Relaxed structures: MgZn2O3

Biaxial strain was applied to MgZn2O3 in the (001) plane. Positive strain is tensile. Indices refer to the conventional cell of the ordered crystal (Cmc21). On the hexagonal axes of the simpler crystal in which Mg and Zn aren't told apart, (001) is of the type {0001}. The atoms and the rest of the lattice relaxed, so that the only stress is the imposed one.

MgZn2O3 (Cmc21), relaxed in PBEsol (VASP):
{"group": "Cmc2_1", "cell": {"a": 3.262, "b": 16.836, "c": 5.182}, "sites": [["Mg", "4a", 0, 0.3896, 0.9974], ["O", "4a", 0, 0.0562, 0.3826], ["O", "4a", 0, 0.278, 0.8821], ["O", "4a", 0, 0.3894, 0.3798], ["Zn", "4a", 0, 0.0552, 0.0003], ["Zn", "4a", 0, 0.2779, 0.4988]]}

MgZn2O3 (Cmc21), -3% biaxial strain in the (001) plane, relaxed in PBEsol (VASP):
{"group": "Cmc2_1", "cell": {"a": 3.164, "b": 16.33, "c": 5.338}, "sites": [["Mg", "4a", 0, 0.3897, 0.4962], ["O", "4a", 0, 0.0561, 0.1245], ["O", "4a", 0, 0.2781, 0.6252], ["O", "4a", 0, 0.3893, 0.1285], ["Zn", "4a", 0, 0.0557, 0.4916], ["Zn", "4a", 0, 0.2781, 0.9931]]}

MgZn2O3 (Cmc21), -1.5% biaxial strain in the (001) plane, relaxed in PBEsol (VASP):
{"group": "Cmc2_1", "cell": {"a": 3.213, "b": 16.583, "c": 5.263}, "sites": [["Mg", "4a", 0, 0.3896, 0.4992], ["O", "4a", 0, 0.0562, 0.1211], ["O", "4a", 0, 0.2781, 0.6217], ["O", "4a", 0, 0.3893, 0.1245], ["Zn", "4a", 0, 0.0554, 0.4955], ["Zn", "4a", 0, 0.278, 0.9971]]}

MgZn2O3 (Cmc21), +1.5% biaxial strain in the (001) plane, relaxed in PBEsol (VASP):
{"group": "Cmc2_1", "cell": {"a": 3.311, "b": 17.088, "c": 5.094}, "sites": [["Mg", "4a", 0, 0.3896, 0.5064], ["O", "4a", 0, 0.0561, 0.1132], ["O", "4a", 0, 0.278, 0.614], ["O", "4a", 0, 0.3893, 0.1157], ["Zn", "4a", 0, 0.0552, 0.504], ["Zn", "4a", 0, 0.2777, 0.0058]]}

MgZn2O3 (Cmc21), +3% biaxial strain in the (001) plane, relaxed in PBEsol (VASP):
{"group": "Cmc2_1", "cell": {"a": 3.36, "b": 17.341, "c": 4.99}, "sites": [["Mg", "4a", 0, 0.3896, 0.5114], ["O", "4a", 0, 0.056, 0.1085], ["O", "4a", 0, 0.2779, 0.6088], ["O", "4a", 0, 0.3893, 0.1105], ["Zn", "4a", 0, 0.055, 0.5094], ["Zn", "4a", 0, 0.2776, 0.0105]]}

MgZn2O3 (Cmc21), +3% biaxial strain in the (001) plane, other dimensions held, relaxed in PBEsol (VASP):
{"group": "Cmc2_1", "cell": {"a": 3.36, "b": 17.341, "c": 5.182}, "sites": [["Mg", "4a", 0, 0.3896, 0.5058], ["O", "4a", 0, 0.0559, 0.1145], ["O", "4a", 0, 0.2778, 0.6151], ["O", "4a", 0, 0.3893, 0.1161], ["Zn", "4a", 0, 0.0552, 0.5029], ["Zn", "4a", 0, 0.2778, 0.0046]]}
